Crystal record: WSn3Se3Te5 (P3m1)

WSn3Se3Te5 was modelled from WMo3Se3Te5 (P3m1; itself made from MoTe2 by substitution) by replacing Mo by Sn.

Method
rev-vdW-DF2: plane-wave DFT (VASP), gave the structure
r2SCAN+rVV10: meta-GGA DFT (VASP), at the rev-vdW-DF2 geometry

A machine-learned potential finds that this structure, once disturbed, distorts and gains at least 90 meV per atom. The density of states is a broadened average over interpolated bands, and can be 20% or more from the value at the Fermi level itself.

Structure
The crystal is trigonal (P3m1). Its primitive cell in fractional coordinates:
a, b, c = 3.759, 3.759, 26.8 Å; α, β, γ = 90°, 90°, 120°
Se 0.6667 0.3333 0.0547
Se 0.6667 0.3333 0.1882
Se 0.3333 0.6667 0.9622
Sn 0.3333 0.6667 0.1195
Sn 0.6667 0.3333 0.3621
Sn 0.6667 0.3333 0.8982
Te 0.3333 0.6667 0.279
Te 0.3333 0.6667 0.4397
Te 0.3333 0.6667 0.8144
Te 0.6667 0.3333 0.5624
Te 0.6667 0.3333 0.6923
W 0.3333 0.6667 0.6274

Properties
Method | Formation energy (eV/atom) | Volume per atom (Å³) | Density of states within 0.4 eV of E_F (states/eV per atom)
rev-vdW-DF2 | −0.012 | 27.32 | 0.53
r2SCAN+rVV10 | n/a | n/a | 0.48

It has no band gap in rev-vdW-DF2, and the states at the Fermi level are mainly Te p and Se p.